Crystal record: ZrTi3MoC4 (Cm)

ZrTi3MoC4 was built from Ti4MoC4 (I4/m) by replacing 25% of the Ti by Zr in an ordered pattern.

The geometry is from r2SCAN (VASP, 520 eV cutoff) under symmetry constraints. Values from PBEsol (Quantum ESPRESSO) and the machine-learned potential MACE-MPA-0 follow a separate relaxation.

Computing times, on virtual CPUs of a shared Intel Xeon server
Method | k-points | One run
r2SCAN (VASP) | 9×9×9 | not given
r2SCAN (GPAW) | 9×9×9 | 12 min on 8 CPUs
PBEsol (Quantum ESPRESSO) | 9×9×9 | not given
MACE-MPA-0 | n/a | under 1 s on 1 CPU
One run is the wall time to compute the 9-atom cell from scratch, at fixed geometry with those k-points, plus any analysis of its bands, orbitals and charges, which differs between methods.

The formation energy's elemental references include diamond-cubic C. The density of states is a broadened average over interpolated bands, and can be 20% or more from the value at the Fermi level itself. The k-mesh alone can make changes of about 3% in the density of states, so its trend here is hardly resolved.

Monoclinic, Cm (No. 8), with a = 9.724 Å, b = 4.485 Å, c = 6.858 Å, β = 134.3°
C 2a (0.710, 0, 0.616), 2a (0.296, 0, 0.400), 2a (0.089, 0, 0.790), 2a (0.902, 0, 0.200)
Zr 2a (0.395, 0, 0.196)
Ti 2a (0.607, 0, 0.797), 2a (0.187, 0, 0.578), 2a (0.813, 0, 0.424)
Mo 2a (0.000, 0, 0.000)

Property | r2SCAN | PBEsol | MACE-MPA-0
Formation energy (eV/atom) | −0.810 | −0.730 | −0.700
Volume per atom (Å³) | 11.89 | 11.56 | 11.87
Bulk modulus (GPa) | n/a | n/a | 222
Density of states within 0.4 eV of E_F (states/eV per atom) | 0.43 | 0.45 | n/a

It has no band gap in r2SCAN, and the states at the Fermi level are mainly Ti d and Mo d.

At 0 K, MACE-MPA-0 finds no imaginary vibration in a supercell of 72 atoms. Its r2SCAN energy of mixing from Ti4MoC4 and Zr4MoC4 in the I4/m structure is +41 meV/atom.